Relaxed structures: Y2CoNi4Si3

A uniaxial stress strained Y2CoNi4Si3 along [100]. Positive strain is tensile. Indices refer to the conventional cell of the ordered crystal (P-4m2). The atoms and the rest of the lattice relaxed, so that the only stress is the imposed one.

Y2CoNi4Si3 (P-4m2), spin-polarized, relaxed in r2SCAN (VASP):
{"group": "P-4m2", "cell": {"a": 3.936, "c": 9.487}, "sites": [["Co", "1a", 0, 0, 0], ["Ni", "1c", 0.5, 0.5, 0.5], ["Ni", "1d", 0, 0, 0.5], ["Ni", "2g", 0, 0.5, 0.8717], ["Si", "1b", 0.5, 0.5, 0], ["Si", "2g", 0, 0.5, 0.629], ["Y", "2g", 0, 0.5, 0.2485]]}

Y2CoNi4Si3 (P-4m2), spin-polarized, relaxed in SOGGA (VASP):
{"group": "P-4m2", "cell": {"a": 3.882, "c": 9.462}, "sites": [["Co", "1a", 0, 0, 0], ["Ni", "1c", 0.5, 0.5, 0.5], ["Ni", "1d", 0, 0, 0.5], ["Ni", "2g", 0, 0.5, 0.8702], ["Si", "1b", 0.5, 0.5, 0], ["Si", "2g", 0, 0.5, 0.6293], ["Y", "2g", 0, 0.5, 0.2478]]}

Y2CoNi4Si3 (P-4m2), -2% uniaxial strain along [100], spin-polarized, relaxed in r2SCAN (VASP):
{"group": "Pmm2", "cell": {"a": 3.858, "b": 3.942, "c": 9.584}, "sites": [["Co", "1a", 0, 0, 0.9986], ["Ni", "1a", 0, 0, 0.5013], ["Ni", "1b", 0, 0.5, 0.8703], ["Ni", "1c", 0.5, 0, 0.13], ["Ni", "1d", 0.5, 0.5, 0.4989], ["Si", "1b", 0, 0.5, 0.6294], ["Si", "1c", 0.5, 0, 0.3707], ["Si", "1d", 0.5, 0.5, 0.0007], ["Y", "1b", 0, 0.5, 0.2484], ["Y", "1c", 0.5, 0, 0.7518]]}

Y2CoNi4Si3 (P-4m2), -2% uniaxial strain along [100], spin-polarized, relaxed in PBEsol (VASP):
{"group": "Pmm2", "cell": {"a": 3.816, "b": 3.901, "c": 9.587}, "sites": [["Co", "1a", 0, 0, 0.9983], ["Ni", "1a", 0, 0, 0.5015], ["Ni", "1b", 0, 0.5, 0.8683], ["Ni", "1c", 0.5, 0, 0.1318], ["Ni", "1d", 0.5, 0.5, 0.4986], ["Si", "1b", 0, 0.5, 0.6292], ["Si", "1c", 0.5, 0, 0.3706], ["Si", "1d", 0.5, 0.5, 0.0008], ["Y", "1b", 0, 0.5, 0.2478], ["Y", "1c", 0.5, 0, 0.753]]}

Y2CoNi4Si3 (P-4m2), -2% uniaxial strain along [100], spin-polarized, relaxed in SOGGA (VASP):
{"group": "Pmm2", "cell": {"a": 3.804, "b": 3.887, "c": 9.577}, "sites": [["Co", "1a", 0, 0, 0.9983], ["Ni", "1a", 0, 0, 0.5015], ["Ni", "1b", 0, 0.5, 0.8683], ["Ni", "1c", 0.5, 0, 0.1318], ["Ni", "1d", 0.5, 0.5, 0.4986], ["Si", "1b", 0, 0.5, 0.6295], ["Si", "1c", 0.5, 0, 0.3703], ["Si", "1d", 0.5, 0.5, 0.0009], ["Y", "1b", 0, 0.5, 0.2479], ["Y", "1c", 0.5, 0, 0.7529]]}

Y2CoNi4Si3 (P-4m2), -1% uniaxial strain along [100], spin-polarized, relaxed in r2SCAN (VASP):
{"group": "Pmm2", "cell": {"a": 3.897, "b": 3.938, "c": 9.534}, "sites": [["Co", "1a", 0, 0, 0.9993], ["Ni", "1a", 0, 0, 0.5006], ["Ni", "1b", 0, 0.5, 0.871], ["Ni", "1c", 0.5, 0, 0.1291], ["Ni", "1d", 0.5, 0.5, 0.4995], ["Si", "1b", 0, 0.5, 0.6292], ["Si", "1c", 0.5, 0, 0.3708], ["Si", "1d", 0.5, 0.5, 0.0003], ["Y", "1b", 0, 0.5, 0.2484], ["Y", "1c", 0.5, 0, 0.7517]]}

Y2CoNi4Si3 (P-4m2), -1% uniaxial strain along [100], spin-polarized, relaxed in PBEsol (VASP):
{"group": "Pmm2", "cell": {"a": 3.855, "b": 3.897, "c": 9.528}, "sites": [["Co", "1a", 0, 0, 0.9992], ["Ni", "1a", 0, 0, 0.5007], ["Ni", "1b", 0, 0.5, 0.8693], ["Ni", "1c", 0.5, 0, 0.1308], ["Ni", "1d", 0.5, 0.5, 0.4993], ["Si", "1b", 0, 0.5, 0.6292], ["Si", "1c", 0.5, 0, 0.3708], ["Si", "1d", 0.5, 0.5, 0.0004], ["Y", "1b", 0, 0.5, 0.2477], ["Y", "1c", 0.5, 0, 0.7527]]}

Y2CoNi4Si3 (P-4m2), -1% uniaxial strain along [100], spin-polarized, relaxed in SOGGA (VASP):
{"group": "Pmm2", "cell": {"a": 3.843, "b": 3.884, "c": 9.517}, "sites": [["Co", "1a", 0, 0, 0.9992], ["Ni", "1a", 0, 0, 0.5007], ["Ni", "1b", 0, 0.5, 0.8693], ["Ni", "1c", 0.5, 0, 0.1307], ["Ni", "1d", 0.5, 0.5, 0.4993], ["Si", "1b", 0, 0.5, 0.6295], ["Si", "1c", 0.5, 0, 0.3705], ["Si", "1d", 0.5, 0.5, 0.0004], ["Y", "1b", 0, 0.5, 0.2478], ["Y", "1c", 0.5, 0, 0.7526]]}

Y2CoNi4Si3 (P-4m2), +1% uniaxial strain along [100], spin-polarized, relaxed in r2SCAN (VASP):
{"group": "Pmm2", "cell": {"a": 3.933, "b": 3.976, "c": 9.444}, "sites": [["Co", "1a", 0, 0, 0.9992], ["Ni", "1a", 0, 0, 0.5006], ["Ni", "1b", 0, 0.5, 0.8724], ["Ni", "1c", 0.5, 0, 0.1277], ["Ni", "1d", 0.5, 0.5, 0.4995], ["Si", "1b", 0, 0.5, 0.6289], ["Si", "1c", 0.5, 0, 0.3712], ["Si", "1d", 0.5, 0.5, 0.0003], ["Y", "1b", 0, 0.5, 0.2487], ["Y", "1c", 0.5, 0, 0.7514]]}

Y2CoNi4Si3 (P-4m2), +1% uniaxial strain along [100], spin-polarized, relaxed in PBEsol (VASP):
{"group": "Pmm2", "cell": {"a": 3.892, "b": 3.933, "c": 9.423}, "sites": [["Co", "1a", 0, 0, 0.9992], ["Ni", "1a", 0, 0, 0.5007], ["Ni", "1b", 0, 0.5, 0.871], ["Ni", "1c", 0.5, 0, 0.129], ["Ni", "1d", 0.5, 0.5, 0.4994], ["Si", "1b", 0, 0.5, 0.6289], ["Si", "1c", 0.5, 0, 0.3711], ["Si", "1d", 0.5, 0.5, 0.0004], ["Y", "1b", 0, 0.5, 0.248], ["Y", "1c", 0.5, 0, 0.7523]]}

Y2CoNi4Si3 (P-4m2), +1% uniaxial strain along [100], spin-polarized, relaxed in SOGGA (VASP):
{"group": "Pmm2", "cell": {"a": 3.879, "b": 3.92, "c": 9.412}, "sites": [["Co", "1a", 0, 0, 0.9992], ["Ni", "1a", 0, 0, 0.5007], ["Ni", "1b", 0, 0.5, 0.8711], ["Ni", "1c", 0.5, 0, 0.129], ["Ni", "1d", 0.5, 0.5, 0.4994], ["Si", "1b", 0, 0.5, 0.6292], ["Si", "1c", 0.5, 0, 0.3709], ["Si", "1d", 0.5, 0.5, 0.0004], ["Y", "1b", 0, 0.5, 0.2481], ["Y", "1c", 0.5, 0, 0.7522]]}

Y2CoNi4Si3 (P-4m2), +2% uniaxial strain along [100], spin-polarized, relaxed in r2SCAN (VASP):
{"group": "Pmm2", "cell": {"a": 3.933, "b": 4.015, "c": 9.397}, "sites": [["Co", "1a", 0, 0, 0.9986], ["Ni", "1a", 0, 0, 0.5012], ["Ni", "1b", 0, 0.5, 0.8731], ["Ni", "1c", 0.5, 0, 0.1272], ["Ni", "1d", 0.5, 0.5, 0.499], ["Si", "1b", 0, 0.5, 0.6287], ["Si", "1c", 0.5, 0, 0.3715], ["Si", "1d", 0.5, 0.5, 0.0006], ["Y", "1b", 0, 0.5, 0.249], ["Y", "1c", 0.5, 0, 0.7512]]}

Y2CoNi4Si3 (P-4m2), +2% uniaxial strain along [100], spin-polarized, relaxed in PBEsol (VASP):
{"group": "Pmm2", "cell": {"a": 3.892, "b": 3.972, "c": 9.369}, "sites": [["Co", "1a", 0, 0, 0.9984], ["Ni", "1a", 0, 0, 0.5013], ["Ni", "1b", 0, 0.5, 0.8719], ["Ni", "1c", 0.5, 0, 0.1282], ["Ni", "1d", 0.5, 0.5, 0.4988], ["Si", "1b", 0, 0.5, 0.6286], ["Si", "1c", 0.5, 0, 0.3714], ["Si", "1d", 0.5, 0.5, 0.0008], ["Y", "1b", 0, 0.5, 0.2484], ["Y", "1c", 0.5, 0, 0.7522]]}

Y2CoNi4Si3 (P-4m2), +2% uniaxial strain along [100], spin-polarized, relaxed in SOGGA (VASP):
{"group": "Pmm2", "cell": {"a": 3.879, "b": 3.959, "c": 9.359}, "sites": [["Co", "1a", 0, 0, 0.9984], ["Ni", "1a", 0, 0, 0.5014], ["Ni", "1b", 0, 0.5, 0.8719], ["Ni", "1c", 0.5, 0, 0.1281], ["Ni", "1d", 0.5, 0.5, 0.4988], ["Si", "1b", 0, 0.5, 0.6289], ["Si", "1c", 0.5, 0, 0.3711], ["Si", "1d", 0.5, 0.5, 0.0008], ["Y", "1b", 0, 0.5, 0.2485], ["Y", "1c", 0.5, 0, 0.7521]]}

Y2CoNi4Si3 (P-4m2), +2% uniaxial strain along [100], other dimensions held, spin-polarized, relaxed in r2SCAN (VASP):
{"group": "Pmm2", "cell": {"a": 3.937, "b": 4.015, "c": 9.487}, "sites": [["Co", "1a", 0, 0, 0.9987], ["Ni", "1a", 0, 0, 0.501], ["Ni", "1b", 0, 0.5, 0.8727], ["Ni", "1c", 0.5, 0, 0.1276], ["Ni", "1d", 0.5, 0.5, 0.4991], ["Si", "1b", 0, 0.5, 0.6287], ["Si", "1c", 0.5, 0, 0.3714], ["Si", "1d", 0.5, 0.5, 0.0006], ["Y", "1b", 0, 0.5, 0.2488], ["Y", "1c", 0.5, 0, 0.7513]]}

Y2CoNi4Si3 (P-4m2), +2% uniaxial strain along [100], other dimensions held, spin-polarized, relaxed in PBEsol (VASP):
{"group": "Pmm2", "cell": {"a": 3.894, "b": 3.972, "c": 9.473}, "sites": [["Co", "1a", 0, 0, 0.9985], ["Ni", "1a", 0, 0, 0.5013], ["Ni", "1b", 0, 0.5, 0.8713], ["Ni", "1c", 0.5, 0, 0.1287], ["Ni", "1d", 0.5, 0.5, 0.4989], ["Si", "1b", 0, 0.5, 0.6287], ["Si", "1c", 0.5, 0, 0.3713], ["Si", "1d", 0.5, 0.5, 0.0007], ["Y", "1b", 0, 0.5, 0.2482], ["Y", "1c", 0.5, 0, 0.7523]]}

Y2CoNi4Si3 (P-4m2), +2% uniaxial strain along [100], other dimensions held, spin-polarized, relaxed in SOGGA (VASP):
{"group": "Pmm2", "cell": {"a": 3.881, "b": 3.959, "c": 9.463}, "sites": [["Co", "1a", 0, 0, 0.9985], ["Ni", "1a", 0, 0, 0.5013], ["Ni", "1b", 0, 0.5, 0.8714], ["Ni", "1c", 0.5, 0, 0.1287], ["Ni", "1d", 0.5, 0.5, 0.4989], ["Si", "1b", 0, 0.5, 0.629], ["Si", "1c", 0.5, 0, 0.371], ["Si", "1d", 0.5, 0.5, 0.0008], ["Y", "1b", 0, 0.5, 0.2483], ["Y", "1c", 0.5, 0, 0.7523]]}
